Relaxed structures: BaPdAs

In BaPdAs, every Ba atom was replaced by Ca, Sr or La. Each began in the structure of BaPdAs, and the atoms and the lattice relaxed within its symmetry.

BaPdAs (P-6m2), relaxed in r2SCAN (VASP):
{"group": "P-6m2", "cell": {"a": 4.356, "c": 4.787}, "sites": [["As", "1f", "2/3", "1/3", 0.5], ["Ba", "1a", 0, 0, 0], ["Pd", "1d", "1/3", "2/3", 0.5]]}

BaPdAs (P-6m2), relaxed in LDA (Quantum ESPRESSO):
{"group": "P-6m2", "cell": {"a": 4.283, "c": 4.664}, "sites": [["As", "1f", "2/3", "1/3", 0.5], ["Ba", "1a", 0, 0, 0], ["Pd", "1d", "1/3", "2/3", 0.5]]}

BaPdAs (P-6m2), relaxed in SOGGA (VASP):
{"group": "P-6m2", "cell": {"a": 4.293, "c": 4.692}, "sites": [["As", "1f", "2/3", "1/3", 0.5], ["Ba", "1a", 0, 0, 0], ["Pd", "1d", "1/3", "2/3", 0.5]]}

BaPdAs (P-6m2), relaxed in LAK (VASP):
{"group": "P-6m2", "cell": {"a": 4.448, "c": 4.842}, "sites": [["As", "1f", "2/3", "1/3", 0.5], ["Ba", "1a", 0, 0, 0], ["Pd", "1d", "1/3", "2/3", 0.5]]}

BaPdAs (P-6m2), relaxed in HSE06 (VASP):
{"group": "P-6m2", "cell": {"a": 4.35, "c": 4.771}, "sites": [["As", "1f", "2/3", "1/3", 0.5], ["Ba", "1a", 0, 0, 0], ["Pd", "1d", "1/3", "2/3", 0.5]]}

BaPdAs (P-6m2), relaxed in sX-LDA (VASP):
{"group": "P-6m2", "cell": {"a": 4.278, "c": 4.669}, "sites": [["As", "1f", "2/3", "1/3", 0.5], ["Ba", "1a", 0, 0, 0], ["Pd", "1d", "1/3", "2/3", 0.5]]}

BaPdAs (P-6m2), relaxed in AM05 (SIESTA):
{"group": "P-6m2", "cell": {"a": 4.35, "c": 4.675}, "sites": [["As", "1f", "2/3", "1/3", 0.5], ["Ba", "1a", 0, 0, 0], ["Pd", "1d", "1/3", "2/3", 0.5]]}

CaPdAs (P-6m2), relaxed in r2SCAN (VASP):
{"group": "P-6m2", "cell": {"a": 4.26, "c": 4.05}, "sites": [["As", "1f", "2/3", "1/3", 0.5], ["Ca", "1a", 0, 0, 0], ["Pd", "1d", "1/3", "2/3", 0.5]]}

CaPdAs (P-6m2), relaxed in PBEsol (VASP):
{"group": "P-6m2", "cell": {"a": 4.246, "c": 3.948}, "sites": [["As", "1f", "2/3", "1/3", 0.5], ["Ca", "1a", 0, 0, 0], ["Pd", "1d", "1/3", "2/3", 0.5]]}

CaPdAs (P-6m2), relaxed in LDA (Quantum ESPRESSO):
{"group": "P-6m2", "cell": {"a": 4.225, "c": 3.823}, "sites": [["As", "1f", "2/3", "1/3", 0.5], ["Ca", "1a", 0, 0, 0], ["Pd", "1d", "1/3", "2/3", 0.5]]}

CaPdAs (P-6m2), relaxed in SOGGA (VASP):
{"group": "P-6m2", "cell": {"a": 4.239, "c": 3.908}, "sites": [["As", "1f", "2/3", "1/3", 0.5], ["Ca", "1a", 0, 0, 0], ["Pd", "1d", "1/3", "2/3", 0.5]]}

CaPdAs (P-6m2), relaxed in LAK (VASP):
{"group": "P-6m2", "cell": {"a": 4.329, "c": 4.065}, "sites": [["As", "1f", "2/3", "1/3", 0.5], ["Ca", "1a", 0, 0, 0], ["Pd", "1d", "1/3", "2/3", 0.5]]}

CaPdAs (P-6m2), relaxed in HSE06 (VASP):
{"group": "P-6m2", "cell": {"a": 4.222, "c": 4.184}, "sites": [["As", "1f", "2/3", "1/3", 0.5], ["Ca", "1a", 0, 0, 0], ["Pd", "1d", "1/3", "2/3", 0.5]]}

CaPdAs (P-6m2), relaxed in sX-LDA (VASP):
{"group": "P-6m2", "cell": {"a": 4.157, "c": 4.077}, "sites": [["As", "1f", "2/3", "1/3", 0.5], ["Ca", "1a", 0, 0, 0], ["Pd", "1d", "1/3", "2/3", 0.5]]}

CaPdAs (P-6m2), relaxed in AM05 (SIESTA):
{"group": "P-6m2", "cell": {"a": 4.277, "c": 3.893}, "sites": [["As", "1f", "2/3", "1/3", 0.5], ["Ca", "1a", 0, 0, 0], ["Pd", "1d", "1/3", "2/3", 0.5]]}

SrPdAs (P-6m2), relaxed in PBEsol (VASP):
{"group": "P-6m2", "cell": {"a": 4.261, "c": 4.409}, "sites": [["As", "1f", "2/3", "1/3", 0.5], ["Pd", "1d", "1/3", "2/3", 0.5], ["Sr", "1a", 0, 0, 0]]}

SrPdAs (P-6m2), relaxed in LDA (Quantum ESPRESSO):
{"group": "P-6m2", "cell": {"a": 4.235, "c": 4.309}, "sites": [["As", "1f", "2/3", "1/3", 0.5], ["Pd", "1d", "1/3", "2/3", 0.5], ["Sr", "1a", 0, 0, 0]]}

SrPdAs (P-6m2), relaxed in SOGGA (VASP):
{"group": "P-6m2", "cell": {"a": 4.247, "c": 4.389}, "sites": [["As", "1f", "2/3", "1/3", 0.5], ["Pd", "1d", "1/3", "2/3", 0.5], ["Sr", "1a", 0, 0, 0]]}

SrPdAs (P-6m2), relaxed in LAK (VASP):
{"group": "P-6m2", "cell": {"a": 4.364, "c": 4.505}, "sites": [["As", "1f", "2/3", "1/3", 0.5], ["Pd", "1d", "1/3", "2/3", 0.5], ["Sr", "1a", 0, 0, 0]]}

SrPdAs (P-6m2), relaxed in HSE06 (VASP):
{"group": "P-6m2", "cell": {"a": 4.292, "c": 4.452}, "sites": [["As", "1f", "2/3", "1/3", 0.5], ["Pd", "1d", "1/3", "2/3", 0.5], ["Sr", "1a", 0, 0, 0]]}

SrPdAs (P-6m2), relaxed in sX-LDA (VASP):
{"group": "P-6m2", "cell": {"a": 4.225, "c": 4.343}, "sites": [["As", "1f", "2/3", "1/3", 0.5], ["Pd", "1d", "1/3", "2/3", 0.5], ["Sr", "1a", 0, 0, 0]]}

SrPdAs (P-6m2), relaxed in AM05 (SIESTA):
{"group": "P-6m2", "cell": {"a": 4.3, "c": 4.333}, "sites": [["As", "1f", "2/3", "1/3", 0.5], ["Pd", "1d", "1/3", "2/3", 0.5], ["Sr", "1a", 0, 0, 0]]}

LaPdAs (P-6m2), relaxed in PBEsol (VASP):
{"group": "P-6m2", "cell": {"a": 4.337, "c": 4.009}, "sites": [["As", "1f", "2/3", "1/3", 0.5], ["La", "1a", 0, 0, 0], ["Pd", "1d", "1/3", "2/3", 0.5]]}

LaPdAs (P-6m2), relaxed in LDA (Quantum ESPRESSO):
{"group": "P-6m2", "cell": {"a": 4.31, "c": 3.975}, "sites": [["As", "1f", "2/3", "1/3", 0.5], ["La", "1a", 0, 0, 0], ["Pd", "1d", "1/3", "2/3", 0.5]]}

LaPdAs (P-6m2), relaxed in SOGGA (VASP):
{"group": "P-6m2", "cell": {"a": 4.321, "c": 3.986}, "sites": [["As", "1f", "2/3", "1/3", 0.5], ["La", "1a", 0, 0, 0], ["Pd", "1d", "1/3", "2/3", 0.5]]}

LaPdAs (P-6m2), relaxed in LAK (VASP):
{"group": "P-6m2", "cell": {"a": 4.461, "c": 4.1}, "sites": [["As", "1f", "2/3", "1/3", 0.5], ["La", "1a", 0, 0, 0], ["Pd", "1d", "1/3", "2/3", 0.5]]}

LaPdAs (P-6m2), relaxed in HSE06 (VASP):
{"group": "P-6m2", "cell": {"a": 4.376, "c": 4.034}, "sites": [["As", "1f", "2/3", "1/3", 0.5], ["La", "1a", 0, 0, 0], ["Pd", "1d", "1/3", "2/3", 0.5]]}

LaPdAs (P-6m2), relaxed in sX-LDA (VASP):
{"group": "P-6m2", "cell": {"a": 4.32, "c": 3.989}, "sites": [["As", "1f", "2/3", "1/3", 0.5], ["La", "1a", 0, 0, 0], ["Pd", "1d", "1/3", "2/3", 0.5]]}

LaPdAs (P-6m2), relaxed in AM05 (SIESTA):
{"group": "P-6m2", "cell": {"a": 4.357, "c": 4.014}, "sites": [["As", "1f", "2/3", "1/3", 0.5], ["La", "1a", 0, 0, 0], ["Pd", "1d", "1/3", "2/3", 0.5]]}

SrPdAs (P-6m2), held on the lattice of BaPdAs, relaxed in r2SCAN (VASP):
{"group": "P-6m2", "cell": {"a": 4.356, "c": 4.787}, "sites": [["As", "1f", "2/3", "1/3", 0.5], ["Pd", "1d", "1/3", "2/3", 0.5], ["Sr", "1a", 0, 0, 0]]}

SrPdAs (P-6m2), held on the lattice of BaPdAs, relaxed in PBEsol (VASP):
{"group": "P-6m2", "cell": {"a": 4.312, "c": 4.713}, "sites": [["As", "1f", "2/3", "1/3", 0.5], ["Pd", "1d", "1/3", "2/3", 0.5], ["Sr", "1a", 0, 0, 0]]}

SrPdAs (P-6m2), held on the lattice of BaPdAs, relaxed in LDA (Quantum ESPRESSO):
{"group": "P-6m2", "cell": {"a": 4.283, "c": 4.664}, "sites": [["As", "1f", "2/3", "1/3", 0.5], ["Pd", "1d", "1/3", "2/3", 0.5], ["Sr", "1a", 0, 0, 0]]}

SrPdAs (P-6m2), held on the lattice of BaPdAs, relaxed in SOGGA (VASP):
{"group": "P-6m2", "cell": {"a": 4.293, "c": 4.692}, "sites": [["As", "1f", "2/3", "1/3", 0.5], ["Pd", "1d", "1/3", "2/3", 0.5], ["Sr", "1a", 0, 0, 0]]}

SrPdAs (P-6m2), held on the lattice of BaPdAs, relaxed in LAK (VASP):
{"group": "P-6m2", "cell": {"a": 4.447, "c": 4.842}, "sites": [["As", "1f", "2/3", "1/3", 0.5], ["Pd", "1d", "1/3", "2/3", 0.5], ["Sr", "1a", 0, 0, 0]]}

SrPdAs (P-6m2), held on the lattice of BaPdAs, relaxed in HSE06 (VASP):
{"group": "P-6m2", "cell": {"a": 4.351, "c": 4.767}, "sites": [["As", "1f", "2/3", "1/3", 0.5], ["Pd", "1d", "1/3", "2/3", 0.5], ["Sr", "1a", 0, 0, 0]]}

SrPdAs (P-6m2), held on the lattice of BaPdAs, relaxed in sX-LDA (VASP):
{"group": "P-6m2", "cell": {"a": 4.277, "c": 4.673}, "sites": [["As", "1f", "2/3", "1/3", 0.5], ["Pd", "1d", "1/3", "2/3", 0.5], ["Sr", "1a", 0, 0, 0]]}

SrPdAs (P-6m2), held on the lattice of BaPdAs, relaxed in AM05 (SIESTA):
{"group": "P-6m2", "cell": {"a": 4.35, "c": 4.675}, "sites": [["As", "1f", "2/3", "1/3", 0.5], ["Pd", "1d", "1/3", "2/3", 0.5], ["Sr", "1a", 0, 0, 0]]}
